Crystal record: HgSnN2 (R3m)

The starting structure is that of GaSb (F-43m), with Ga replaced by equal parts of Hg and Sn and Sb replaced by N in one ordered arrangement.

Method
VASP relaxed the cell in PBEsol, with PBE PAW potentials (N, Sn_d, Hg), a 520 eV cutoff, Gaussian smearing of 0.1 eV. A copy was also relaxed with the machine-learned potential PET-MAD-S 1.6.

Computing times, on virtual CPUs of a shared server
Method | k-points | One run
PBEsol (VASP) | 12×12×12 | 2 min on 1 CPU
PET-MAD-S 1.6 | n/a | under 1 s on 1 CPU
One run is the wall time to compute the 4-atom cell from scratch, at fixed geometry with those k-points, plus any analysis of its bands, orbitals and charges, which differs between methods.

The density of states is a broadened average over interpolated bands, and can be 20% or more from the value at the Fermi level itself. The Fermi velocity is from interpolated bands, which at times puts it 10 to 20% too low.

Structure
The crystal is trigonal (R3m). Its primitive cell in JSON:
{"lattice_angstrom": [[-1.7848, 0.0, 3.0913], [-3.5695, 0.0, 0.0], [1.7848, -5.8902, -1.0304]], "species": ["N", "N", "Sn", "Hg"], "fractional": [[0.6176, 0.6176, 0.8527], [0.1316, 0.1316, 0.3948], [0.5032, 0.5032, 0.5096], [0.9976, 0.9976, 0.9929]]}

Properties
Property | Method and value
Formation energy (eV/atom) | PBEsol gives 0.577, PET-MAD-S 1.6 gives 0.648
Volume per atom (Å³) | PBEsol gives 16.25, PET-MAD-S 1.6 gives 16.34
Bulk modulus (GPa) | PET-MAD-S 1.6 gives 104
Density of states at E_F (states/eV per atom) | PBEsol gives 0.24
Mean Fermi velocity (10⁵ m/s) | PBEsol gives 2.0

It has no band gap in PBEsol, and the states at the Fermi level are mainly N p. Local-orbital revPBE in the program SIESTA disagrees on the volume per atom, giving 17.61 Å³.

Stability
At 0 K, PET-MAD-S 1.6 finds no imaginary vibration in a supercell of 32 atoms. In PBEsol it is unstable against its elements.